Relaxed structures: Nb2V2CN3

In Nb2V2CN3, every V atom was replaced by Al, Ti, Ta or W. Each began in the structure of Nb2V2CN3, and the atoms and the lattice relaxed within its symmetry.

Nb2Al2CN3 (Cmmm), held on the lattice of Nb2V2CN3, relaxed in PBEsol (VASP):
{"group": "Cmmm", "cell": {"a": 6.058, "b": 8.525, "c": 3.014}, "sites": [["Al", "4g", 0.2487, 0, 0], ["C", "2d", 0, 0, 0.5], ["N", "2c", 0, 0.5, 0.5], ["N", "4e", 0.25, 0.25, 0], ["Nb", "4j", 0, 0.2429, 0.5]]}
